Trigonal TlMgAlCl6 from first principles

TlMgAlCl6 was built from TlHgInCl6 (P312) by replacing Hg by Mg, then replacing In by Al.

r2SCAN: meta-GGA DFT, gave the structure
HSE06: hybrid DFT, relaxed for itself
PBEsol: plane-wave DFT, relaxed for itself
r2SCAN+SOC: meta-GGA DFT, relaxed for itself

Computing times, on virtual CPUs of a shared AMD EPYC server
Method | k-points | One run
r2SCAN | 4×4×4 | 35 s on 1 CPU
PBEsol | 4×4×4 | 30 s on 1 CPU
r2SCAN+SOC | 4×4×4 | 67 s on 1 CPU
HSE06 | 3×3×3 | 83 s on 1 CPU
One run is the wall time to compute the 9-atom cell from scratch, at fixed geometry with those k-points, plus any analysis of its bands, orbitals and charges, which differs between methods. Semilocal runs correct the energies, forces and stresses of HSE06 for a coarse k-mesh, and a single run's time leaves them out.

The HSE06 k-mesh is coarse, which can put its gap about 0.05 eV off.

The crystal is trigonal (P312). Its primitive cell in POSCAR format:
TlMgAlCl6
1.0
6.3005 0 0
-3.1503 5.4564 0
0 0 7.1542
Cl Al Mg Tl
6 1 1 1
Direct
0.3775 0.0192 0.6895
0.9808 0.3584 0.6895
0.6416 0.6225 0.6895
0.9808 0.6225 0.3105
0.6416 0.0192 0.3105
0.3775 0.3584 0.3105
0.6667 0.3333 0.5
0.3333 0.6667 0.5
0 0 0

Mg has 6 Cl at 2.50 Å; Al has 6 Cl at 2.34 Å; Tl has 6 Cl at 3.21 Å.

Property | r2SCAN | HSE06 | PBEsol | r2SCAN+SOC
Band gap (eV) | 4.97 | 5.61 | 4.29 | 4.41
Formation energy (eV/atom) | −1.783 | −1.664 | −1.584 | −1.762
Volume per atom (Å³) | 27.33 | 27.94 | 26.67 | 27.25
Mean static permittivity | 8.4 | n/a | 9.1 | n/a
Bulk modulus (GPa) | n/a | 21 | 23 | n/a
Harmonic-mean electron mass (m_e) | 1.103 | 1.081 | 1.044 | 1.047
Long-wavelength refractive index | 1.70 | n/a | 1.77 | n/a
Shear modulus (GPa) | n/a | 9 | 10 | n/a

In r2SCAN the gap is nearly direct; the valence edge is mainly Cl p and Tl s.

At 0 K, r2SCAN finds no imaginary vibration at the zone centre.